Relaxed structures: SrCuO2

Films of SrCuO2 with (001) faces were cut to different thicknesses. Each has the bulk's composition, and bare surfaces. The in-plane lattice was held at the bulk's, and all atoms relaxed.

SrCuO2 (Cmcm), relaxed in PBEsol (VASP):
{"group": "Cmcm", "cell": {"a": 3.581, "b": 16.085, "c": 3.915}, "sites": [["Cu", "4c", 0, 0.0622, 0.25], ["O", "4c", 0, 0.055, 0.75], ["O", "4c", 0, 0.1796, 0.25], ["Sr", "4c", 0, 0.3325, 0.25]]}

The (001) surface of SrCuO2 (Cmcm), 3.9 Å film, relaxed in PBEsol (VASP):
8
Lattice="8.2396 0.0002 0 -0.7784 3.4956 0 0 0 14.9576" pbc="T T F"
O 6.657 3.317 6.307
Sr 5.213 1.161 6.575
Cu 0.928 0.207 6.69
O 2.749 0.612 6.781
O 4.712 2.884 8.177
Cu 6.533 3.289 8.268
Sr 2.249 2.335 8.382
O 0.805 0.179 8.651

The (001) surface of SrCuO2 (Cmcm), 5.9 Å film, relaxed in PBEsol (VASP):
12
Lattice="8.2396 0.0002 0 -0.7784 3.4956 0 0 0 16.9151" pbc="T T F"
Cu 1.002 0.223 6.495
O 6.591 3.302 6.529
O 2.807 0.625 6.623
Sr 5.21 1.16 6.603
O 0.856 0.191 8.458
Sr 2.19 2.322 8.458
O 4.671 2.875 8.458
Cu 6.521 3.286 8.458
O 2.807 0.625 10.292
Sr 5.21 1.16 10.313
Cu 1.002 0.223 10.42
O 6.591 3.302 10.386

The (001) surface of SrCuO2 (Cmcm), 7.8 Å film, relaxed in PBEsol (VASP):
16
Lattice="8.2396 0.0002 0 -0.7784 3.4956 0 0 0 18.8727" pbc="T T F"
Cu 1.039 0.231 6.461
O 6.664 3.318 6.499
Sr 5.26 1.171 6.581
O 2.838 0.632 6.671
O 4.707 2.883 8.343
Sr 2.234 2.332 8.362
Cu 6.541 3.291 8.389
O 0.882 0.196 8.611
O 6.58 3.3 10.262
Cu 0.921 0.205 10.483
O 2.754 0.613 10.53
Sr 5.227 1.164 10.51
O 4.623 2.864 12.201
Sr 2.201 2.325 12.292
O 0.797 0.177 12.373
Cu 6.423 3.265 12.412
